Orthorhombic ScPtCoCu from first principles

ScPtCoCu was modelled from ScPtNiCu (Pmmm) by replacing Ni by Co.

Method
PBEsol: plane-wave DFT (VASP), gave the structure
PET-OMat-S: machine-learned potential, relaxed for itself
r2SCAN: meta-GGA DFT (Quantum ESPRESSO), at the PBEsol geometry
rMS-RPBEl: meta-GGA DFT (VASP), relaxed for itself

Computing times, on virtual CPUs of a shared Intel Xeon server
Method | k-points | One run
PBEsol (VASP) | 11×10×10 | not given
r2SCAN (Quantum ESPRESSO) | 11×10×10 | 13 min on 16 CPUs
rMS-RPBEl (VASP) | 11×10×10 | not given
PET-OMat-S | n/a | under 1 s on 1 CPU
PBEsol+DMFT (w2dynamics) | 12×12×12 | not given
One run is the wall time to compute the 4-atom cell from scratch, at fixed geometry with those k-points, plus any analysis of its bands, orbitals and charges, which differs between methods. DMFT's k-points and times are for primitive cells, which can have fewer atoms, and one run covers its bands and all the iterations of its loop.

The Fermi velocity is from interpolated bands, which at times puts it 10 to 20% too low. rMS-RPBEl is a regularised meta-GGA “made simple”, meant for molecules on metals. The density of states is a broadened average over interpolated bands, and can be 20% or more from the value at the Fermi level itself. Bulk ScPtCoCu was computed with parallel spins. At its relaxed geometry under PBEsol, the lower of two antiparallel starts ends about 15 meV per magnetic atom higher, and no other order was tried.

Structure
The crystal is orthorhombic, Pmmm (No. 47), with a = 3.705 Å, b = 3.774 Å, c = 3.899 Å. Its sites are Sc 1a (0, 0, 0); Co 1f (1/2, 1/2, 0); Cu 1g (0, 1/2, 1/2); Pt 1d (1/2, 0, 1/2).

Properties
Property | PBEsol | PET-OMat-S | r2SCAN | rMS-RPBEl
Formation energy (eV/atom) | −0.497 | −0.500 | n/a | −0.502
Spin moment per atom (μB) | 0.16 | n/a | 0.24 | 0.25
Volume per atom (Å³) | 13.63 | 14.23 | n/a | 14.18
Bulk modulus (GPa) | n/a | 146 | n/a | n/a
Density of states at E_F (states/eV per atom) | 0.91 | n/a | 0.49 | 0.49
Mean Fermi velocity (10⁵ m/s) | 2.2 | n/a | 3.7 | 3.9

It has no band gap in PBEsol, and the states at the Fermi level are mainly Co d. Dynamical mean-field theory (PBEsol+DMFT in w2dynamics; U = 7.3 eV and J = 0.88 eV on Co d) describes the paramagnet at 600 K. Such results depend on U and J. The paramagnet is a Fermi liquid. It has a mass enhancement of 1.8 and no large unscreened d moment.

Stability
At 0 K, PET-OMat-S finds no imaginary vibration in a supercell of 32 atoms.